Be2Cd2Se3Te (C2)

This crystal was modelled from Mg2Cd2Se3Te (C2) by replacing Mg by Be.

Method
Structure relaxed by r2SCAN in the program VASP. Also run on that structure: the hybrid HSE06 (VASP). Relaxed separately: PBEsol (VASP) and the machine-learned potential PET-MAD-S 1.6+D3(BJ).

Computing times, on virtual CPUs of a shared Intel Xeon server
Method | k-points | One run
r2SCAN (VASP) | 5×5×5 | not given
PBEsol (VASP) | 5×5×5 | not given
GLLB-SC (GPAW) | 5×5×5 | 78 s on 2 CPUs
HSE06 (VASP) | 3×3×3 | not given
HSEsol (VASP) | 3×3×3 | not given
PET-MAD-S 1.6+D3(BJ) | n/a | under 1 s on 1 CPU
One run is the wall time to compute the 8-atom cell from scratch, at fixed geometry with those k-points, plus any analysis of its bands, orbitals and charges, which differs between methods.

Spin-orbit coupling is left out of the properties listed below, though the crystal holds Te.

Properties
Property | r2SCAN | HSE06 | PBEsol | PET-MAD-S 1.6+D3(BJ)
Band gap (eV) | 2.03 | 2.45 | 1.52 | n/a
Formation energy (eV/atom) | −0.723 | n/a | −0.566 | −0.727
Volume per atom (Å³) | 23.65 | n/a | 23.08 | 23.12
Mean static permittivity | n/a | n/a | 10.4 | n/a
Bulk modulus (GPa) | 60 | n/a | 60 | 59
Harmonic-mean electron mass (m_e) | 0.190 | n/a | 0.161 | n/a

In r2SCAN the gap is direct; the valence edge is mainly Se p and Te p; the conduction edge is mainly Se s and Cd s.

Stability
At 0 K, PBEsol finds no imaginary vibration at the zone centre.

Structure
data_Be2Cd2Se3Te
_symmetry_space_group_name_H-M 'C2'
_symmetry_Int_Tables_number 5
_cell_length_a 12.408
_cell_length_b 5.832
_cell_length_c 5.868
_cell_angle_alpha 90
_cell_angle_beta 116.99
_cell_angle_gamma 90
loop_
_atom_site_label
_atom_site_fract_x
_atom_site_fract_y
_atom_site_fract_z
Be1 0.3686 0.4985 0.6045
Se1 0 0.182 0.5
Se2 0.2503 0.2407 0.3081
Cd1 0.1288 0.4734 0.8702
Te1 0 0.7942 0

Be has 3 Se at 2.26 and 1 Te at 2.46 Å; Cd has 3 Se at 2.65 to 2.68 and 1 Te at 2.78 Å.